Computed properties of LaNbCo4 (F-43m)

This crystal was modelled from ScNbCo4 (F-43m) by replacing Sc by La.

Method
We optimised the atoms and lattice with plane-wave r2SCAN in VASP, keeping the symmetry. We then ran the hybrid HSE06 (VASP) and RPA@r2SCAN (VASP) on the result. For comparison we relaxed it with PBEsol (VASP).

Computing times, on virtual CPUs of a shared Intel Xeon server
Method | k-points | One run
r2SCAN (VASP) | 10×10×10 | not given
r2SCAN (GPAW) | 10×10×10 | 5.6 min on 6 CPUs
PBEsol (VASP) | 10×10×10 | not given
r2SCAN+rVV10 (VASP) | 10×10×10 | not given
TM (VASP) | 10×10×10 | not given
HSE06 (VASP) | 8×8×8 | not given
RPA@r2SCAN (VASP) | n/a | not given
One run is the wall time to compute the 6-atom cell from scratch, at fixed geometry with those k-points, plus any analysis of its bands, orbitals and charges, which differs between methods. HSE06 (VASP) takes its exact exchange from every second k-point along each axis. The RPA's time for a cell covers about twenty starts of its program, on the primitive cell and several k-meshes, which count as one run.

A machine-learned potential finds that this structure, once disturbed, distorts and gains at least 13 meV per atom. The properties listed below are for a state with no moment on Co. The RPA's numerical error is about 5 meV per atom in a crystal with a clear gap and 15 in one without, or at times three times that, so it doesn't resolve smaller differences. Its formation energies count from magnetic elements whose own energies can be 0.1 to 0.2 eV per atom off. HSE06 tends to make a metal's bands too wide and its moments too large, so a GGA is often nearer to measurement. The density of states is a broadened average over interpolated bands, and can be 20% or more from the value at the Fermi level itself. The k-mesh alone can make changes of about 3% in the density of states, so its trend here is hardly resolved.

Properties
Method | Formation energy (eV/atom) | Volume per atom (Å³) | Density of states at E_F (states/eV per atom)
r2SCAN | 0.293 | 13.91 | 1.27
HSE06 | n/a | n/a | 0.84
PBEsol | 0.064 | 13.60 | 1.30
RPA@r2SCAN | 0.192 | n/a | n/a

It has no band gap in r2SCAN, and the states at the Fermi level are mainly Co d. It has none in HSE06 either.

Stability
At 0 K, the machine-learned potential MACE-MPA-0 finds almost no stiffness against one strain. In r2SCAN it is unstable against its elements.

Structure
Cubic, F-43m (No. 216), with a = 6.937 Å
La 4a (0, 0, 0)
Co 16e (0.124, 0.124, 0.624)
Nb 4c (1/4, 1/4, 1/4)